Relaxed structures: Ca2Au2AsSb

Films of Ca2Au2AsSb with (11-20) faces were cut to different thicknesses. Each has the bulk's composition, and bare surfaces. The in-plane lattice was held at the bulk's, and all atoms relaxed.

The (11-20) surface of Ca2Au2AsSb (P3m1), 4.5 Å film, relaxed in PBEsol:
12
Lattice="7.7218 0 0 0 7.8274 0 0 0 15.2596" pbc="T T F"
Sb 1.63 1.001 5.8
Ca 7.563 3.993 6.25
Au 6.771 1.118 6.51
As 5.881 6.414 6.732
Au 1.741 6.548 7.274
Ca 4.016 4.408 7.514
Ca 4.016 0.494 7.745
Au 1.741 2.634 7.986
As 5.881 2.501 8.527
Au 6.771 5.032 8.749
Ca 7.563 0.079 9.009
Sb 1.63 4.915 9.459

The (11-20) surface of Ca2Au2AsSb (P3m1), 6.8 Å film, relaxed in PBEsol:
18
Lattice="7.7218 0 0 0 7.8274 0 0 0 17.5191" pbc="T T F"
Au 3.568 0.018 5.932
Au 7.313 7.52 5.944
Sb 1.448 1.575 6.07
As 5.308 6.115 6.212
Ca 3.687 3.678 6.82
Ca 7.42 4.194 6.858
Ca 7.377 0.071 8.76
Ca 3.629 0.281 8.76
Au 1.496 2.424 8.76
As 5.671 2.668 8.76
Sb 1.868 5.348 8.76
Au 5.279 5.626 8.76
Ca 3.687 3.678 10.699
Ca 7.42 4.194 10.661
As 5.308 6.115 11.307
Sb 1.448 1.575 11.449
Au 3.568 0.018 11.587
Au 7.313 7.52 11.575

The (11-20) surface of Ca2Au2AsSb (P3m1), 9.0 Å film, relaxed in PBEsol:
24
Lattice="7.7218 0 0 0 7.8274 0 0 0 19.7787" pbc="T T F"
As 5.534 5.948 6.078
Au 7.476 7.442 6.144
Au 3.675 7.548 6.114
Sb 1.671 1.418 6.271
Ca 3.715 3.784 6.827
Ca 7.431 3.875 6.825
Sb 1.734 5.451 8.469
Au 5.545 5.632 8.624
Au 1.697 2.654 8.815
As 5.587 2.693 8.798
Ca 3.696 0.263 8.983
Ca 7.445 0.256 8.99
Ca 3.696 4.177 10.796
Ca 7.445 4.17 10.788
Au 1.697 6.568 10.964
As 5.587 6.607 10.98
Au 5.545 1.718 11.155
Sb 1.734 1.538 11.309
Ca 3.715 7.697 12.952
Ca 7.431 7.788 12.954
Sb 1.671 5.332 13.508
Au 7.476 3.528 13.635
As 5.534 2.034 13.701
Au 3.675 3.634 13.665
